Relaxed structures: KPd2O3

One point defect at a time was put into KPd2O3: O vacancy; K vacancy. The perfect cell has 24 atoms. Its lattice was held, and the atoms relaxed.

A neutral O vacancy in KPd2O3 (R-3m), 24-atom cell, relaxed in r2SCAN:
23
Lattice="-6.1267 0 0 -3.0634 -5.3059 0 0 3.5373 12.2502" pbc="T T T"
Pd -9.062 -5.232 0.022
Pd -4.483 -2.588 0.019
O -4.543 -4.348 1.001
O -6.038 -1.76 1.001
K -6.128 -3.538 2.971
K -6.221 -0.055 3.13
O -6.182 -1.803 5.113
O -4.646 0.855 5.105
O -1.589 0.854 5.113
Pd -4.648 -0.915 6.115
Pd -1.587 -0.916 6.12
Pd -3.118 1.737 6.119
Pd -0.053 1.738 6.115
O -7.713 -2.685 7.124
O -4.647 -2.683 7.122
O -3.119 -0.031 7.124
K -3.108 -1.795 9.15
K -3.07 1.765 9.27
O -2.941 0.026 11.272
O -1.564 2.635 11.286
O -4.511 2.746 11.272
Pd -6.125 -1.626 12.219
Pd -7.534 0.815 12.219

A neutral O vacancy in KPd2O3 (R-3m), 24-atom cell, relaxed in PBEsol:
23
Lattice="-6.1137 0 0 -3.0568 -5.2946 0 0 3.5297 12.1404" pbc="T T T"
Pd -9.046 -5.223 0.018
Pd -4.47 -2.581 0.018
O -4.54 -4.337 0.983
O -6.026 -1.763 0.983
K -6.12 -3.533 2.938
K -6.209 -0.055 3.101
O -6.169 -1.792 5.073
O -4.644 0.848 5.066
O -1.579 0.848 5.073
Pd -4.639 -0.914 6.06
Pd -1.584 -0.915 6.065
Pd -3.112 1.733 6.064
Pd -0.054 1.734 6.06
O -7.703 -2.676 7.054
O -4.631 -2.674 7.052
O -3.113 -0.038 7.054
K -3.1 -1.79 9.064
K -3.057 1.765 9.194
O -2.933 0.031 11.177
O -1.559 2.63 11.2
O -4.496 2.739 11.177
Pd -6.115 -1.613 12.11
Pd -7.511 0.805 12.11

A neutral K vacancy in KPd2O3 (R-3m), 24-atom cell, spin-polarized, relaxed in r2SCAN:
{"group": "R3m", "cell": {"a": 6.127, "c": 36.751}, "sites": [["K", "3a", 0, 0, 0.0851], ["K", "3a", 0, 0, 0.415], ["K", "3a", 0, 0, 0.9154], ["O", "9b", 0.1667, 0.3334, 0.6409], ["O", "9b", 0.1672, 0.3344, 0.0281], ["O", "9b", 0.1678, 0.3356, 0.1387], ["O", "9b", 0.1689, 0.3377, 0.5256], ["Pd", "3a", 0, 0, 0.0009], ["Pd", "3a", 0, 0, 0.5001], ["Pd", "9b", 0.002, 0.501, 0.4987], ["Pd", "9b", 0.1674, 0.3347, 0.3341]]}

A neutral K vacancy in KPd2O3 (R-3m), 24-atom cell, spin-polarized, relaxed in PBEsol:
{"group": "R3m", "cell": {"a": 6.114, "c": 36.421}, "sites": [["K", "3a", 0, 0, 0.0853], ["K", "3a", 0, 0, 0.415], ["K", "3a", 0, 0, 0.9152], ["O", "9b", 0.0011, 0.5005, 0.3077], ["O", "9b", 0.1674, 0.3348, 0.1387], ["O", "9b", 0.1677, 0.3354, 0.028], ["O", "9b", 0.1694, 0.3388, 0.5254], ["Pd", "3a", 0, 0, 0.001], ["Pd", "3a", 0, 0, 0.5001], ["Pd", "9b", 0.002, 0.501, 0.4986], ["Pd", "9b", 0.1674, 0.3347, 0.3341]]}
